Relaxed structures: Mg2ZnO3

Biaxial strain was applied to Mg2ZnO3 in the (001) plane. Positive strain is tensile. Indices refer to the conventional cell of the ordered crystal (C2/m). On the cubic axes of the simpler crystal in which Mg and Zn aren't told apart, (001) is of the type {311}. The atoms and the rest of the lattice relaxed, so that the only stress is the imposed one.

Mg2ZnO3 (C2/m), relaxed in PBEsol (VASP):
{"group": "C2/m", "cell": {"a": 9.93, "b": 2.994, "c": 8.459, "beta": 115.3}, "sites": [["Mg", "4i", 0.0023, 0.5, 0.249], ["Mg", "4i", 0.1659, 0, 0.5836], ["O", "2b", 0, 0.5, 0], ["O", "2d", 0, 0.5, 0.5], ["O", "4i", 0.1618, 0, 0.829], ["O", "4i", 0.1676, 0, 0.3362], ["Zn", "4i", 0.1691, 0, 0.0847]]}

Mg2ZnO3 (C2/m), -1% biaxial strain in the (001) plane, relaxed in PBEsol (VASP):
{"group": "C2/m", "cell": {"a": 9.831, "b": 2.964, "c": 8.507, "beta": 115.08}, "sites": [["Mg", "4i", 0.0025, 0.5, 0.2494], ["Mg", "4i", 0.1658, 0, 0.5833], ["O", "2b", 0, 0.5, 0], ["O", "2d", 0, 0.5, 0.5], ["O", "4i", 0.1618, 0, 0.8284], ["O", "4i", 0.1676, 0, 0.3366], ["Zn", "4i", 0.1694, 0, 0.085]]}

Mg2ZnO3 (C2/m), -2% biaxial strain in the (001) plane, relaxed in PBEsol (VASP) (doubtful):
{"group": "C2/m", "cell": {"a": 9.731, "b": 2.934, "c": 8.552, "beta": 114.81}, "sites": [["Mg", "4i", 0.0028, 0.5, 0.2497], ["Mg", "4i", 0.1657, 0, 0.583], ["O", "2b", 0, 0.5, 0], ["O", "2d", 0, 0.5, 0.5], ["O", "4i", 0.1618, 0, 0.8278], ["O", "4i", 0.1676, 0, 0.337], ["Zn", "4i", 0.1697, 0, 0.0853]]}

Mg2ZnO3 (C2/m), -3% biaxial strain in the (001) plane, relaxed in PBEsol (VASP):
{"group": "C2/m", "cell": {"a": 9.632, "b": 2.904, "c": 8.597, "beta": 114.49}, "sites": [["Mg", "4i", 0.0032, 0.5, 0.2501], ["Mg", "4i", 0.1655, 0, 0.5827], ["O", "2b", 0, 0.5, 0], ["O", "2d", 0, 0.5, 0.5], ["O", "4i", 0.1616, 0, 0.8271], ["O", "4i", 0.1677, 0, 0.3374], ["Zn", "4i", 0.17, 0, 0.0855]]}

Mg2ZnO3 (C2/m), -3% biaxial strain in the (001) plane, other dimensions held, relaxed in PBEsol (VASP):
{"group": "C2/m", "cell": {"a": 9.632, "b": 2.904, "c": 8.414, "beta": 114.63}, "sites": [["Mg", "4i", 0.0031, 0.5, 0.2499], ["Mg", "4i", 0.1656, 0, 0.583], ["O", "2b", 0, 0.5, 0], ["O", "2d", 0, 0.5, 0.5], ["O", "4i", 0.161, 0, 0.8274], ["O", "4i", 0.1679, 0, 0.3371], ["Zn", "4i", 0.1698, 0, 0.0852]]}
